PtCdPb (F-43m)

The starting structure is that of PtIn2 (Fm-3m), with In replaced by equal parts of Cd and Pb in one ordered arrangement.

Method
VASP relaxed the cell in PBEsol, with PBE PAW potentials (Cd, Pt, Pb_d), a 450 eV cutoff, Gaussian smearing of 0.1 eV. A copy was also relaxed with the machine-learned potential MACE-MPA-0.

Computing times, on virtual CPUs of a shared server
Method | k-points | One run
PBEsol (VASP) | 10×10×10 | 36 s on 1 CPU
MACE-MPA-0 | n/a | under 1 s on 1 CPU
One run is the wall time to compute the 3-atom cell from scratch, at fixed geometry with those k-points, plus any analysis of its bands, orbitals and charges, which differs between methods.

The density of states is a broadened average over interpolated bands, and can be 20% or more from the value at the Fermi level itself. The Fermi velocity is from interpolated bands, which at times puts it 10 to 20% too low.

Structure
The crystal is cubic (F-43m). Its primitive cell in extended XYZ format, in Å:
3
Lattice="0 3.2547 3.2547 3.2547 0 3.2547 3.2547 3.2547 0" pbc="T T T"
Cd 1.627 1.627 1.627
Pt 0 0 0
Pb 4.882 4.882 4.882

Properties
Property | Method and value
Formation energy (eV/atom) | PBEsol gives −0.200, MACE-MPA-0 gives −0.217
Volume per atom (Å³) | PBEsol gives 22.99, MACE-MPA-0 gives 24.31
Bulk modulus (GPa) | PBEsol gives 88, MACE-MPA-0 gives 55
Density of states at E_F (states/eV per atom) | PBEsol gives 0.38
Shear modulus (GPa) | PBEsol gives 22, MACE-MPA-0 gives 14
Debye temperature from elasticity (K) | PBEsol gives 157, MACE-MPA-0 gives 125
Highest phonon at Γ (cm⁻¹) | PBEsol gives 124, MACE-MPA-0 gives 98
Mean Fermi velocity (10⁵ m/s) | PBEsol gives 9.5

It has no band gap in PBEsol.

Stability
At 0 K, PBEsol finds no imaginary vibration at the zone centre.